Crystal record: Nb4Ru2CoCu (Amm2)

Nb4Ru2CoCu was built from Ti4Ru2CoCu (Amm2; itself made from TiCo by substitution) by replacing Ti by Nb.

How was it computed?
We optimised the atoms and lattice with plane-wave r2SCAN in VASP, keeping the symmetry. For comparison we relaxed it with PBEsol (Quantum ESPRESSO) and the machine-learned potential PET-OMat-S.

Computing times, on virtual CPUs of a shared Intel Xeon server
Method | k-points | One run
r2SCAN (VASP) | 12×7×7 | not given
PBEsol (Quantum ESPRESSO) | 12×7×7 | 4.7 min on 8 CPUs
PET-OMat-S | n/a | under 1 s on 1 CPU
PBEsol+DMFT (w2dynamics) | 12×6×6 | not given
One run is the wall time to compute the 8-atom cell from scratch, at fixed geometry with those k-points, plus any analysis of its bands, orbitals and charges, which differs between methods. DMFT's k-points and times are for primitive cells, which can have fewer atoms, and one run covers its bands and all the iterations of its loop.

A machine-learned potential finds that this structure, once disturbed, distorts and gains at least 30 meV per atom. The properties listed below are for a state with no moment on Co. The density of states is a broadened average over interpolated bands, and can be 20% or more from the value at the Fermi level itself.

Where are the atoms?
data_Nb4Ru2CoCu
_symmetry_space_group_name_H-M 'Amm2'
_symmetry_Int_Tables_number 38
_cell_length_a 3.053
_cell_length_b 5.958
_cell_length_c 13.398
_cell_angle_alpha 90
_cell_angle_beta 90
_cell_angle_gamma 90
loop_
_atom_site_label
_atom_site_fract_x
_atom_site_fract_y
_atom_site_fract_z
Nb1 0 0.2392 0.2545
Nb2 0 0.232 0.4995
Co1 0.5 0 0.3574
Cu1 0.5 0 0.1194
Ru1 0.5 0 0.6401
Ru2 0.5 0 0.875

What is known of its stability?
At 0 K, PET-OMat-S finds it unstable, with imaginary vibration in a supercell of 32 atoms (down to 56i cm⁻¹).

What does the calculation predict?
Formation energy (eV/atom): r2SCAN gives −0.084, PBEsol gives −0.075, PET-OMat-S gives −0.053
Volume per atom (Å³): r2SCAN gives 15.23, PBEsol gives 14.88, PET-OMat-S gives 15.50
Bulk modulus (GPa): PET-OMat-S gives 196
Density of states at E_F (states/eV per atom): r2SCAN gives 0.67, PBEsol gives 0.77

It has no band gap in r2SCAN. Dynamical mean-field theory (PBEsol+DMFT in w2dynamics; U = 7.3 eV and J = 0.88 eV on Co d; U = 3 eV and J = 0.48 eV on Nb d; U = 4.7 eV and J = 0.62 eV on Ru d) describes the paramagnet at 600 K. Such results depend on U and J. The paramagnet is a Fermi liquid. It has a mass enhancement of 1.2 and no large unscreened d moment.